TiSi2C3 (P3m1)

The starting structure is that of SiC (P6_3mc), with 1/3 of the Si replaced by Ti in one ordered arrangement.

We optimised the atoms and lattice with plane-wave PBE in VASP, keeping the symmetry. We then ran the hybrid HSE06 (VASP) on the result. For comparison we relaxed it with the machine-learned potential PET-OMat-S.

Computing times, on virtual CPUs of a shared server
Method | k-points | One run
PBE (VASP) | 10×10×2 | 5.3 min on 1 CPU
HSE06 (VASP) | 5×5×1 | 6.2 min on 4 CPUs
PET-OMat-S | n/a | under 1 s on 1 CPU
One run is the wall time to compute the 12-atom cell from scratch, at fixed geometry with those k-points, plus any analysis of its bands, orbitals and charges, which differs between methods.

The HSE06 k-mesh misses a band edge, which was reached by a step of 0.08 eV along the PBE bands. The formation energy's elemental references include diamond-cubic C.

Method | Band gap (eV) | Formation energy (eV/atom) | Volume per atom (Å³) | Bulk modulus (GPa)
PBE | 0.94 | −0.190 | 11.38 | n/a
HSE06 | 1.58 | n/a | n/a | n/a
PET-OMat-S | n/a | −0.174 | 11.39 | 184

In PBE the gap is indirect; the valence edge is mainly C p; the conduction edge is mainly Ti d.

At 0 K, PET-OMat-S finds no imaginary vibration in a supercell of 48 atoms.

The crystal is trigonal (P3m1). Its primitive cell in POSCAR format:
TiSi2C3
1.0
0 2.7413 1.5827
0 -2.7413 1.5827
15.735 0 0
C Si Ti
6 4 2
Direct
0 0 0.89
0 0 0.3675
0.3333 0.6667 0.7086
0.6667 0.3333 0.208
0.6667 0.3333 0.527
0.3333 0.6667 0.0479
0.6667 0.3333 0.3296
0.3333 0.6667 0.1695
0 0 0.4901
0 0 0.0088
0.3333 0.6667 0.8393
0.6667 0.3333 0.66

Ti has 4 C at 1.98 to 2.09 Å; Si has 4 C at 1.87 to 1.93 Å.